RhCoAl2 (Pm-3m)

This crystal was derived from RhNiAl2 (Fm-3m) by replacing Ni by Co, then rearranging the Co and Rh atoms into a pattern of space group Pm-3m.

How was it computed?
Structure relaxed by PBEsol in the program VASP. Also run on that structure: TASK (VASP) and r2SCAN (VASP). Relaxed separately: the machine-learned potential PET-OMat-S.

Computing times, on virtual CPUs of a shared Intel Xeon server
Method | k-points | One run
PBEsol (VASP) | 6×6×6 | 2.8 min on 4 CPUs
TASK (VASP) | 6×6×6 | 21 min on 6 CPUs
r2SCAN (VASP) | 6×6×6 | 7.1 min on 6 CPUs
PET-OMat-S | n/a | under 1 s on 1 CPU
One run is the wall time to compute the 16-atom cell from scratch, at fixed geometry with those k-points, plus any analysis of its bands, orbitals and charges, which differs between methods.

TASK is a meta-GGA for band gaps, whose exchange depends strongly on the kinetic energy density, with LDA correlation. The density of states is a broadened average over interpolated bands, and can be 20% or more from the value at the Fermi level itself. The spins were started parallel, and another order may lie lower.

What does the calculation predict?
Formation energy (eV/atom): PBEsol gives −0.846, PET-OMat-S gives −0.831
Spin moment per atom (μB): PBEsol gives 0.04, TASK gives 0.08, r2SCAN gives 0.08
Volume per atom (Å³): PBEsol gives 12.23, PET-OMat-S gives 12.59
Bulk modulus (GPa): PET-OMat-S gives 180
Density of states within 0.4 eV of E_F (states/eV per atom): PBEsol gives 0.38, TASK gives 0.26, r2SCAN gives 0.27

It has no band gap in PBEsol, and the states at the Fermi level are mainly Co d and Rh d.

What is known of its stability?
At 0 K, PET-OMat-S finds no imaginary vibration at the zone centre. In PBEsol another ordering, of space group P4/mmm, lies 4 meV/atom lower.

Where are the atoms?
The crystal is cubic, Pm-3m (No. 221), with a = 5.806 Å. Its sites are Al 8g (0.243, 0.243, 0.243); Co 3d (0, 0, 1/2), 1a (0, 0, 0); Rh 1b (1/2, 1/2, 1/2), 3c (0, 1/2, 1/2).